Relaxed structures: LaYNi2Ge4

In LaYNi2Ge4, one Ge atom in 16 (site 1 of 4) was replaced by As or Sb. All runs used one cell of 32 atoms, in which the atoms and the lattice relaxed.

LaYNi2Ge4 (C2), relaxed in r2SCAN:
{"group": "C2", "cell": {"a": 4.221, "b": 16.762, "c": 4.173, "beta": 90.03}, "sites": [["Ge", "2a", 0, 0.5666, 0], ["Ge", "2a", 0, 0.8554, 0], ["Ge", "2b", 0, 0.3552, 0.5], ["Ge", "2b", 0, 0.6519, 0.5], ["La", "2b", 0, 0.9999, 0.5], ["Ni", "2a", 0, 0.4251, 0], ["Ni", "2b", 0, 0.788, 0.5], ["Y", "2a", 0, 0.2165, 0]]}

LaYNi2Ge4 (C2), relaxed in PBEsol:
{"group": "C2", "cell": {"a": 4.165, "b": 16.636, "c": 4.159, "beta": 90.01}, "sites": [["Ge", "2a", 0, 0.3556, 0], ["Ge", "2a", 0, 0.6513, 0], ["Ge", "2b", 0, 0.5667, 0.5], ["Ge", "2b", 0, 0.8554, 0.5], ["La", "2a", 0, 0.9998, 0], ["Ni", "2a", 0, 0.7875, 0], ["Ni", "2b", 0, 0.4258, 0.5], ["Y", "2b", 0, 0.2165, 0.5]]}

LaYNi2Ge4 (C2), relaxed in r2SCAN+rVV10:
{"group": "C2", "cell": {"a": 4.2, "b": 16.713, "c": 4.16, "beta": 90.03}, "sites": [["Ge", "2a", 0, 0.3553, 0], ["Ge", "2a", 0, 0.6518, 0], ["Ge", "2b", 0, 0.5666, 0.5], ["Ge", "2b", 0, 0.8553, 0.5], ["La", "2a", 0, 0.9998, 0], ["Ni", "2a", 0, 0.7878, 0], ["Ni", "2b", 0, 0.4253, 0.5], ["Y", "2b", 0, 0.2165, 0.5]]}

LaYNi2Ge4 (C2), relaxed in HSE06:
{"group": "C2", "cell": {"a": 4.208, "b": 16.768, "c": 4.155, "beta": 90.06}, "sites": [["Ge", "2a", 0, 0.3554, 0], ["Ge", "2a", 0, 0.652, 0], ["Ge", "2b", 0, 0.5661, 0.5], ["Ge", "2b", 0, 0.8557, 0.5], ["La", "2a", 0, 0.0003, 0], ["Ni", "2a", 0, 0.7886, 0], ["Ni", "2b", 0, 0.4242, 0.5], ["Y", "2b", 0, 0.2162, 0.5]]}

As substituting for Ge (site 1 of 4) in LaYNi2Ge4 (C2), 1 in 16, relaxed in r2SCAN:
32
Lattice="0.0014 8.4653 0 -8.3855 -4.2341 0 4.1927 2.117 8.3367" pbc="T T T"
La -4.193 -0.003 0.011
La -4.191 4.234 0.011
Ni -6.297 2.116 1.235
Ni -2.088 2.116 1.235
Ni -6.28 -2.117 1.286
Ni -2.104 6.348 1.286
As -4.193 -2.117 2.422
Ge -6.314 0.032 2.413
Ge -2.067 0.032 2.413
Ge -4.192 2.116 2.395
Ge -0.004 2.115 2.416
Ge -6.317 4.199 2.413
Ge -2.07 4.199 2.413
Ge 0.006 6.35 2.416
Ni -4.19 -0.004 3.504
Ni 0 0 3.549
Ni -4.194 4.235 3.504
Ni 0.001 4.233 3.543
Y -2.098 2.116 4.732
Y 2.098 2.117 4.717
Y -2.097 6.348 4.717
Y 2.099 6.349 4.732
Ge -4.187 -0.006 5.795
Ge 0 0 5.822
Ge -4.197 4.237 5.795
Ge 0.001 4.233 5.814
Ge -2.096 -0.002 7.236
Ge -2.096 4.233 7.216
Ge 2.098 4.232 7.216
Ge 2.098 8.467 7.236
La -4.193 -2.117 8.329
La -4.192 2.116 8.328

As substituting for Ge (site 1 of 4) in LaYNi2Ge4 (C2), 1 in 16, relaxed in PBEsol:
32
Lattice="0.0016 8.3462 0 -8.3591 -4.1746 0 4.1796 2.0873 8.2787" pbc="T T T"
La -4.18 -0.004 0.014
La -4.178 4.175 0.014
Ni -6.276 2.085 1.216
Ni -2.082 2.086 1.216
Ni -6.259 -2.087 1.255
Ni -2.098 6.259 1.255
As -4.18 -2.087 2.392
Ge -6.292 0.025 2.398
Ge -2.064 0.025 2.397
Ge -4.179 2.086 2.375
Ge -0.001 2.086 2.392
Ge -6.293 4.146 2.397
Ge -2.066 4.147 2.398
Ge 0.003 6.261 2.392
Ni -4.177 -0.009 3.492
Ni 0 0 3.531
Ni -4.18 4.18 3.492
Ni 0.001 4.173 3.526
Y -2.092 2.086 4.697
Y 2.092 2.087 4.686
Y -2.09 6.259 4.686
Y 2.093 6.26 4.697
Ge -4.175 -0.005 5.767
Ge 0 0 5.79
Ge -4.183 4.177 5.767
Ge 0.001 4.173 5.784
Ge -2.091 -0.002 7.181
Ge -2.09 4.174 7.165
Ge 2.092 4.172 7.165
Ge 2.093 8.348 7.181
La -4.179 2.086 8.276
La 4.18 2.087 8.277

As substituting for Ge (site 1 of 4) in LaYNi2Ge4 (C2), 1 in 16, relaxed in HSE06:
32
Lattice="0.0014 8.4448 0 -8.3374 -4.2238 0 4.1687 2.1119 8.3372" pbc="T T T"
La -4.169 -0.005 0
La -4.167 4.226 0
Ni -6.238 -2.112 1.312
Ni -6.26 2.111 1.251
Ni -2.076 2.11 1.251
Ni -2.098 6.333 1.312
As -4.169 -2.112 2.425
Ge -6.279 0.034 2.406
Ge -2.054 0.033 2.405
Ge -4.168 2.11 2.391
Ge -0.006 2.11 2.417
Ge -6.282 4.188 2.405
Ge -2.057 4.187 2.406
Ge 0.007 6.335 2.417
Ni -4.166 -0.006 3.485
Ni 0 0 3.536
Ni -4.17 4.227 3.485
Ni 0.001 4.222 3.53
Y -2.084 2.11 4.741
Y 2.089 2.111 4.725
Y -2.088 6.334 4.725
Y 2.085 6.335 4.741
Ge -4.164 -0.002 5.792
Ge 0 0 5.818
Ge -4.172 4.223 5.792
Ge 0.001 4.222 5.81
Ge -2.086 -0.002 7.245
Ge -2.084 4.222 7.225
Ge 2.085 4.223 7.225
Ge 2.087 8.446 7.245
La -4.169 -2.112 8.319
La -4.168 2.11 8.318

Sb substituting for Ge (site 1 of 4) in LaYNi2Ge4 (C2), 1 in 16, relaxed in r2SCAN:
32
Lattice="0.0013 8.498 0 -8.4019 -4.2503 0 4.201 2.1252 8.3984" pbc="T T T"
La 0.001 4.249 0.001
Ni -6.383 -2.125 1.247
Ni -6.303 2.123 1.234
Ni -2.098 2.124 1.234
Ni -2.017 6.372 1.247
Ge -6.327 0.037 2.429
Ge -2.071 0.037 2.427
Ge -4.2 2.124 2.383
Ge -0.028 2.122 2.447
Ge -6.33 4.21 2.427
Ge -2.074 4.21 2.429
Ge 0.029 6.376 2.447
Sb -4.201 -2.125 2.451
Ni 0 0 3.577
Ni -4.198 0.097 3.574
Ni -4.203 4.151 3.574
Ni 0.001 4.249 3.57
Y -2.101 2.125 4.77
Y 2.05 2.125 4.807
Y -2.049 6.373 4.807
Y 2.102 6.373 4.77
Ge -4.195 -0.008 5.852
Ge 0 0 5.861
Ge 0.001 4.249 5.852
Ge -4.206 4.256 5.852
Ge -2.104 0.001 7.278
Ge -2.11 4.248 7.269
Ge 2.111 4.25 7.269
Ge 2.105 8.497 7.278
La -4.201 -2.125 8.389
La 0.001 2.146 8.366
La 0 6.352 8.366

Sb substituting for Ge (site 1 of 4) in LaYNi2Ge4 (C2), 1 in 16, relaxed in PBEsol:
32
Lattice="0.0014 8.3833 0 -8.3761 -4.193 0 4.1881 2.0965 8.3363" pbc="T T T"
La 0.001 4.192 0.005
Ni -6.362 -2.096 1.225
Ni -6.286 2.094 1.212
Ni -2.089 2.096 1.212
Ni -2.013 6.287 1.225
Sb -4.188 -2.096 2.425
Ge -6.307 0.033 2.412
Ge -2.066 0.033 2.41
Ge -4.187 2.095 2.353
Ge -0.026 2.094 2.423
Ge -6.309 4.157 2.41
Ge -2.068 4.158 2.412
Ge 0.027 6.289 2.423
Ni 0 0 3.559
Ni -4.185 0.095 3.558
Ni -4.19 4.096 3.558
Ni 0.001 4.192 3.553
Y -2.094 2.096 4.734
Y 2.095 6.287 4.734
Y 2.047 2.097 4.767
Y -2.045 6.286 4.767
Ge -4.181 -0.012 5.821
Ge 0 0 5.827
Ge -4.193 4.202 5.821
Ge 0.001 4.192 5.821
Ge -2.096 0.002 7.222
Ge -2.103 4.19 7.213
Ge 2.104 4.193 7.213
Ge 2.097 8.382 7.222
La -4.188 -2.096 8.332
La 0.002 2.117 8.307
La 0 6.267 8.307

Sb substituting for Ge (site 1 of 4) in LaYNi2Ge4 (C2), 1 in 16, relaxed in r2SCAN+rVV10:
32
Lattice="0.0013 8.4569 0 -8.3703 -4.2297 0 4.1852 2.1149 8.3753" pbc="T T T"
La 0.001 4.228 0
Ni -6.359 -2.115 1.24
Ni -6.279 2.113 1.228
Ni -2.09 2.114 1.228
Ni -2.01 6.342 1.24
Sb -4.185 -2.115 2.443
Ge -6.303 0.036 2.421
Ge -2.063 0.036 2.42
Ge -4.185 2.114 2.376
Ge -0.027 2.112 2.44
Ge -6.306 4.191 2.42
Ge -2.066 4.191 2.421
Ge 0.029 6.345 2.44
Ni 0 0 3.568
Ni -4.182 0.095 3.566
Ni -4.187 4.132 3.566
Ni 0.001 4.228 3.562
Y -2.093 2.114 4.759
Y 2.044 2.115 4.794
Y -2.043 6.342 4.794
Y 2.094 6.342 4.759
Ge -4.179 -0.008 5.838
Ge 0 0 5.845
Ge -4.19 4.235 5.838
Ge 0.001 4.228 5.837
Ge -2.102 4.228 7.249
Ge 2.103 4.229 7.249
Ge -2.096 0.001 7.258
Ge 2.097 8.456 7.258
La 0.001 2.135 8.343
La 0 6.321 8.343
La -4.185 -2.115 8.366

Sb substituting for Ge (site 1 of 4) in LaYNi2Ge4 (C2), 1 in 16, relaxed in HSE06:
32
Lattice="0.0017 8.4756 0 -8.3541 -4.2395 0 4.1771 2.1198 8.4012" pbc="T T T"
Ni -6.344 -2.119 1.267
Ni -6.267 2.117 1.251
Ni -2.085 2.119 1.251
Ni -2.009 6.355 1.267
Ge -6.291 0.037 2.422
Ge -2.059 0.037 2.42
Ge -4.176 2.118 2.381
Ge -6.293 4.199 2.42
Ge -2.061 4.2 2.422
Sb -4.177 -2.12 2.451
Ge -0.028 2.117 2.45
Ge 0.03 6.359 2.45
Ni 0 0 3.565
Ni -4.174 0.092 3.56
Ni -4.178 4.144 3.56
Ni 0.001 4.238 3.559
Y -2.087 2.118 4.779
Y 2.045 2.119 4.815
Y -2.043 6.356 4.815
Y 2.089 6.357 4.779
Ge -4.172 -0.004 5.851
Ge 0 0 5.859
Ge -4.181 4.24 5.851
Ge 0.001 4.238 5.851
Ge -2.092 0.002 7.288
Ge -2.096 4.235 7.28
Ge 2.098 4.24 7.28
Ge 2.094 8.474 7.288
La -4.177 -2.12 8.382
La -4.176 2.118 8.392
La 0.002 2.136 8.361
La 0 6.339 8.361
